Relaxed structures: Al3InP2Sb2

One point defect at a time was put into Al3InP2Sb2: P vacancy (next to 2 Al and 2 In); In-on-Al antisite (site 1 of 3); P-on-Sb antisite (next to 4 Al). The perfect cell has 32 atoms. Its lattice was held, and the atoms relaxed.

Al3InP2Sb2 (P1), relaxed in PBE:
32
Lattice="-6.9902 -6.3357 -0.0186 -5.7385 2.1119 -7.2064 8.242 -2.1119 -7.1693" pbc="T T T"
Sb -3.775 -4.223 -13.081
Al -1.202 -4.224 -12.419
P -0.791 -2.113 -11.201
In -5.241 -4.224 -10.675
In 1.749 -2.112 -10.657
P -4.43 -6.336 -9.416
P 2.56 -4.224 -9.398
P -4.43 -2.112 -9.416
Al -2.041 -6.336 -9.129
Al -9.031 -4.224 -9.147
Al -2.041 -2.112 -9.129
Sb -1.278 -4.224 -7.676
Sb -8.268 -2.112 -7.694
Sb 5.713 -2.112 -7.657
Sb -1.278 0 -7.676
Al -5.606 -6.335 -7.369
Al -5.606 -2.111 -7.369
Al 1.384 -4.223 -7.35
Sb -5.027 -4.223 -5.893
Sb 1.963 -2.111 -5.874
Sb -5.027 0.001 -5.893
Al -2.454 -4.224 -5.231
Al 4.536 -2.112 -5.213
Al -2.454 -0.001 -5.231
P -2.043 -6.336 -4.013
P -9.033 -4.224 -4.032
P -2.043 -2.113 -4.013
In -6.493 -4.224 -3.488
In 0.497 -2.112 -3.469
P -5.682 -6.336 -2.228
Al -3.293 -2.112 -1.941
Al -6.858 -6.335 -0.181

A neutral P vacancy (next to 2 Al and 2 In) in Al3InP2Sb2 (P1), 32-atom cell, spin-polarized, relaxed in PBE:
31
Lattice="-6.9902 -6.3357 -0.0186 -5.7385 2.1119 -7.2064 8.242 -2.1119 -7.1693" pbc="T T T"
Sb -3.889 -4.263 -12.851
Al -1.255 -4.17 -12.428
P -0.826 -2.067 -11.217
In -5.316 -4.426 -10.27
In 1.68 -1.897 -10.26
P 2.552 -4.271 -9.4
P -4.498 -2.063 -9.393
Al -9.091 -4.221 -9.169
Al -2.121 -2.063 -9.194
Al -1.435 -6.343 -9.068
Al 1.383 -0.01 -7.967
Sb -1.241 -4.134 -7.683
Sb -8.289 -2.118 -7.688
Sb -1.316 0.005 -7.713
Sb 5.727 -2.197 -7.629
Al 1.452 -4.29 -7.291
Al -12.559 -4.233 -7.298
Al -5.618 -2.045 -7.296
Sb -5.011 -4.358 -6.116
Sb 1.936 -1.979 -6.061
Sb -5.121 0.029 -5.663
Al -2.472 -4.268 -5.255
Al -2.489 -0.035 -5.253
Al 4.464 -2.074 -5.208
P -8.96 -4.221 -4.128
P -2.053 -2.143 -4.056
P -2.064 -6.335 -4.003
In -6.38 -4.255 -3.611
In 0.513 -2.094 -3.565
P -5.735 -6.34 -2.208
Al -3.309 -2.156 -1.987

A neutral In-on-Al antisite (site 1 of 3) in Al3InP2Sb2 (P1), 32-atom cell, relaxed in PBE:
32
Lattice="-6.9902 -6.3357 -0.0186 -5.7385 2.1119 -7.2064 8.242 -2.1119 -7.1693" pbc="T T T"
Sb -3.74 -4.115 -13
Al -1.172 -4.213 -12.407
P -0.78 -2.102 -11.189
In -5.248 -4.202 -10.648
In 1.743 -2.116 -10.615
P -4.442 -6.321 -9.421
P 2.546 -4.254 -9.402
P -4.421 -2.096 -9.401
Al -9.009 -4.221 -9.171
Al -2.059 -6.319 -9.142
Al -2.033 -2.11 -9.121
Sb -1.272 -4.227 -7.677
Sb -8.267 -2.114 -7.694
Sb 5.58 -2.114 -7.673
Sb -1.281 0.008 -7.675
Al -5.611 -6.331 -7.374
Al 1.385 -4.212 -7.358
Al -5.608 -2.125 -7.372
Sb -5.015 -4.228 -5.915
Sb 1.951 -2.106 -5.891
Sb -5.002 -0.106 -5.808
Al -2.449 -4.223 -5.237
Al 4.511 -2.111 -5.199
Al -2.432 -0.015 -5.219
P -2.027 -6.332 -4.028
P -9.037 -4.227 -4.036
P -2.033 -2.125 -4.005
In -6.494 -4.224 -3.53
In 0.504 -2.131 -3.491
P -5.623 -6.338 -2.352
Al -3.313 -2.134 -1.953
In -6.871 -6.334 -0.152

A neutral P-on-Sb antisite (next to 4 Al) in Al3InP2Sb2 (P1), 32-atom cell, relaxed in PBE:
32
Lattice="-6.9902 -6.3357 -0.0186 -5.7385 2.1119 -7.2064 8.242 -2.1119 -7.1693" pbc="T T T"
Sb -3.741 -4.22 -13.099
Al -1.124 -4.225 -12.609
P -0.78 -2.142 -11.236
In -5.221 -4.206 -10.69
In 1.771 -2.134 -10.643
P -4.432 -6.333 -9.422
P 2.607 -4.262 -9.375
P -4.492 -2.105 -9.372
Al -2.036 -6.342 -9.176
Al -2.071 -2.109 -9.148
Al -8.964 -4.071 -9.029
Sb -1.284 -4.224 -7.688
P -8.281 -2.111 -7.706
Sb 5.71 -2.133 -7.658
Sb -1.28 0.021 -7.68
Al -5.602 -6.331 -7.363
Al 1.384 -4.225 -7.358
Al -5.838 -2.113 -7.395
Sb -5.064 -4.187 -5.916
Sb 1.979 -2.112 -5.875
Sb -5.072 -0.037 -5.919
Al -2.466 -4.199 -5.232
Al 4.55 -2.092 -5.184
Al -2.48 -0.045 -5.228
P -9.032 -4.219 -4.103
P -2.047 -6.289 -3.968
P -2.033 -2.135 -3.947
In -6.496 -4.24 -3.487
In 0.533 -2.093 -3.458
P -5.627 -6.308 -2.195
Al -3.234 -2.262 -1.818
Al -6.858 -6.333 -0.178
